Relaxed structures: AlIn

The In and Al atoms of AlIn were arranged in different patterns on the sites that they share. All patterns used one cell of 8 atoms, and the atoms and the lattice relaxed.

AlIn (Imma), unstable to distortion according to a learned potential, relaxed in PBE (VASP):
{"group": "Imma", "cell": {"a": 6.376, "b": 8.956, "c": 6.25}, "sites": [["Al", "4b", 0, 0, 0.5], ["Al", "4c", 0.25, 0.25, 0.25], ["In", "4a", 0, 0, 0], ["In", "4d", 0.25, 0.25, 0.75]]}

AlIn (R-3m), relaxed in PBE (VASP):
{"group": "R-3m", "cell": {"a": 3.234, "c": 14.75}, "sites": [["Al", "3b", 0, 0, 0.5], ["In", "3a", 0, 0, 0]]}

AlIn (Fd-3m), unstable to distortion according to a learned potential, relaxed in PBE (VASP):
{"group": "Fd-3m", "origin": 2, "cell": {"a": 8.941}, "sites": [["Al", "16d", 0, 0, 0.5], ["In", "16c", 0, 0, 0]]}
